Computed properties of HfNi4Zn2Ge (P4/mmm)

This crystal was built from HfRu4Zn2Ge (P4/mmm) by replacing Ru by Ni.

Method
We optimised the atoms and lattice with plane-wave r2SCAN in our DFT code, keeping the symmetry. For comparison we relaxed it with PBEsol (our DFT code), the machine-learned potential MACE-MPA-0 and vdW-DF2 (VASP).

Computing times, on virtual CPUs of a shared AMD EPYC server
Method | k-points | One run
r2SCAN (our DFT code) | 9×9×7 | 60 s on 1 CPU
PBEsol (our DFT code) | 9×9×7 | 40 s on 1 CPU
vdW-DF2 (VASP) | 9×9×7 | not given
r2SCAN (our DFT code, second run) | 9×9×7 | 37 s on 1 CPU
MACE-MPA-0 | n/a | under 1 s on 1 CPU
PBEsol+DMFT (w2dynamics) | 10×10×8 | not given
One run is the wall time to compute the 8-atom cell from scratch, at fixed geometry with those k-points, plus any analysis of its bands, orbitals and charges, which differs between methods. DMFT's k-points and times are for primitive cells, which can have fewer atoms, and one run covers its bands and all the iterations of its loop.

r2SCAN: This metal's shear constants change too much with the k-mesh or smearing to give. The properties listed below are for a state with no moment on Ni. vdW-DF2 is the second nonlocal van der Waals functional, made for molecules. The density of states is a broadened average over interpolated bands, and can be 20% or more from the value at the Fermi level itself.

Structure
data_HfNi4Zn2Ge
_symmetry_space_group_name_H-M 'P4/mmm'
_symmetry_Int_Tables_number 123
_cell_length_a 4.113
_cell_length_b 4.113
_cell_length_c 6.037
_cell_angle_alpha 90
_cell_angle_beta 90
_cell_angle_gamma 90
loop_
_atom_site_label
_atom_site_fract_x
_atom_site_fract_y
_atom_site_fract_z
Zn1 0 0 0.5
Zn2 0.5 0.5 0
Ge1 0.5 0.5 0.5
Ni1 0 0.5 0.2725
Hf1 0 0 0

Stability
At 0 K, PBEsol finds no imaginary vibration at the zone centre.

Properties
Property | r2SCAN | PBEsol | MACE-MPA-0 | vdW-DF2
Formation energy (eV/atom) | −0.291 | −0.339 | −0.330 | −0.217
Volume per atom (Å³) | 12.76 | 12.64 | 13.12 | 14.40
Bulk modulus (GPa) | 169 | 172 | 147 | n/a
Density of states at E_F (states/eV per atom) | 0.55 | 0.59 | n/a | 0.67
Highest phonon at Γ (cm⁻¹) | n/a | 252 | 217 | n/a

It has no band gap in r2SCAN. Dynamical mean-field theory (PBEsol+DMFT in w2dynamics; U = 8.5 eV and J = 0.93 eV on Ni d) describes the paramagnet at 600 K. Such results depend on U and J. The paramagnet is a Fermi liquid. It has a mass enhancement of 1.2 and no large unscreened d moment.